In3Ga2AlSb6 (C2)

This crystal was built from In3Ga2AlAs6 (C2; itself made from InGaAs2 by substitution) by replacing As by Sb.

The geometry is from PBEsol (420 eV cutoff) under symmetry constraints. Single-point runs followed with the hybrid HSEsol. Values from the machine-learned potential PET-OMat-S and r2SCAN+D3(BJ) follow a separate relaxation.

Computing times, on virtual CPUs of a shared Intel Xeon (Granite Rapids) server
Method | k-points | One run
PBEsol | 5×5×4 | 3.8 min on 2 CPUs
r2SCAN+D3(BJ) | 5×5×4 | 3.6 min on 2 CPUs
HSEsol | 3×3×2 | 8.2 min on 2 CPUs
PET-OMat-S | n/a | under 1 s on 1 CPU
One run is the wall time to compute the 12-atom cell from scratch, at fixed geometry with those k-points, plus any analysis of its bands, orbitals and charges, which differs between methods.

The crystal is monoclinic, C2 (No. 5), with a = 14.176 Å, b = 6.310 Å, c = 8.953 Å, β = 108.7°. Its sites are Al 2a (0, 0.500, 0); Ga 4c (0.3330, 0.500, 0.666); Sb 4c (0.3276, 0.250, 0.422), 4c (0.0061, 0.249, 0.245), 4c (0.1615, 0.752, 0.090); In 4c (0.1667, 0.000, 0.833), 2b (0, 0.499, 1/2). Al has 4 Sb at 2.69 Å; In has 4 Sb at 2.80 Å; Ga has 4 Sb at 2.67 Å.

Property | Method and value
Band gap (eV) | PBEsol gives 0.00, HSEsol gives 0.59, r2SCAN+D3(BJ) gives 0.42
Formation energy (eV/atom) | PBEsol gives −0.085, PET-OMat-S gives −0.113, r2SCAN+D3(BJ) gives −0.200
Volume per atom (Å³) | PBEsol gives 31.61, PET-OMat-S gives 33.22, r2SCAN+D3(BJ) gives 31.52
Bulk modulus (GPa) | PET-OMat-S gives 40
Harmonic-mean electron mass (m_e) | r2SCAN+D3(BJ) gives 0.031
Harmonic-mean hole mass (m_e) | r2SCAN+D3(BJ) gives 0.07
Highest TO phonon at Γ (cm⁻¹) | PBEsol gives 292, PET-OMat-S gives 277

It has no band gap in PBEsol.

At 0 K, PBEsol finds no imaginary vibration at the zone centre.